Relaxed structures: LaFeO3

Hydrostatic pressure was applied to LaFeO3. The atoms and the lattice relaxed at each pressure.

LaFeO3 (R-3c), at 2.5 GPa, spin-polarized, relaxed in r2SCAN:
{"group": "R-3c", "cell": {"a": 5.583, "c": 13.357}, "sites": [["Fe", "6b", 0, 0, 0], ["La", "6a", 0, 0, 0.25], ["O", "18e", 0, 0.4292, 0.75]]}

LaFeO3 (R-3c), at 2.5 GPa, spin-polarized, relaxed in PBEsol (doubtful):
{"group": "R-3c", "cell": {"a": 5.404, "c": 13.028}, "sites": [["Fe", "6b", 0, 0, 0], ["La", "6a", 0, 0, 0.25], ["O", "18e", 0, 0.4546, 0.75]]}

LaFeO3 (R-3c), at 5 GPa, spin-polarized, relaxed in r2SCAN:
{"group": "R-3c", "cell": {"a": 5.543, "c": 13.26}, "sites": [["Fe", "6b", 0, 0, 0], ["La", "6a", 0, 0, 0.25], ["O", "18e", 0, 0.4337, 0.75]]}

LaFeO3 (R-3c), at 5 GPa, spin-polarized, relaxed in PBEsol (doubtful):
{"group": "R-3c", "cell": {"a": 5.375, "c": 12.974}, "sites": [["Fe", "6b", 0, 0, 0], ["La", "6a", 0, 0, 0.25], ["O", "18e", 0, 0.4583, 0.75]]}

LaFeO3 (R-3c), at 7.5 GPa, spin-polarized, relaxed in r2SCAN:
{"group": "R-3c", "cell": {"a": 5.518, "c": 13.192}, "sites": [["Fe", "6b", 0, 0, 0], ["La", "6a", 0, 0, 0.25], ["O", "18e", 0, 0.4354, 0.75]]}

LaFeO3 (R-3c), at 7.5 GPa, spin-polarized, relaxed in PBEsol (doubtful):
{"group": "R-3c", "cell": {"a": 5.351, "c": 12.929}, "sites": [["Fe", "6b", 0, 0, 0], ["La", "6a", 0, 0, 0.25], ["O", "18e", 0, 0.4605, 0.75]]}
